Crystal record: CaFeCoBi2 (I-4m2)

This crystal was modelled from CaFeCoAs2 (I-4m2; itself made from CaFe2As2 by substitution) by replacing As by Bi.

How was it computed?
We optimised the atoms and lattice with plane-wave PBE in VASP, keeping the symmetry. We then ran r2SCAN (GPAW) on the result. For comparison we relaxed it with the machine-learned potential PET-OMat-S.

Computing times, on virtual CPUs of a shared server
Method | k-points | One run
PBE (VASP) | 10×10×10 | not given
r2SCAN (GPAW) | 10×10×10 | 34 min on 8 CPUs
PET-OMat-S | n/a | under 1 s on 1 CPU
One run is the wall time to compute the 5-atom cell from scratch, at fixed geometry with those k-points, plus any analysis of its bands, orbitals and charges, which differs between methods.

The cell's proportions changed by 55% as it relaxed. The density of states is a broadened average over interpolated bands, and can be 20% or more from the value at the Fermi level itself. The spins were started parallel, and another order may lie lower.

Where are the atoms?
The crystal is tetragonal (I-4m2). Its primitive cell in POSCAR format:
CaFeCoBi2
1.0
0 -3.7284 0
-3.7284 0 0
1.8642 -1.8642 -8.2964
Ca Fe Co Bi
1 1 1 2
Direct
0.5 0.5 0
0.25 0.25 0.5
0.75 0.75 0.5
0.8715 0.1285 0.257
0.1285 0.8715 0.743

What does the calculation predict?
Formation energy (eV/atom): PBE gives 0.029, PET-OMat-S gives 0.068
Spin moment per atom (μB): PBE gives 0.89, r2SCAN gives 0.99
Volume per atom (Å³): PBE gives 23.07, PET-OMat-S gives 23.00
Bulk modulus (GPa): PET-OMat-S gives 56
Density of states at E_F (states/eV per atom): PBE gives 0.88, r2SCAN gives 0.55

It has no band gap in PBE, and the states at the Fermi level are mainly Co d and Fe d. All-electron PBE in the program Elk has no result, as it failed a test of convergence.

What is known of its stability?
At 0 K, PET-OMat-S finds no imaginary vibration in a supercell of 20 atoms. In PBE it is unstable against its elements.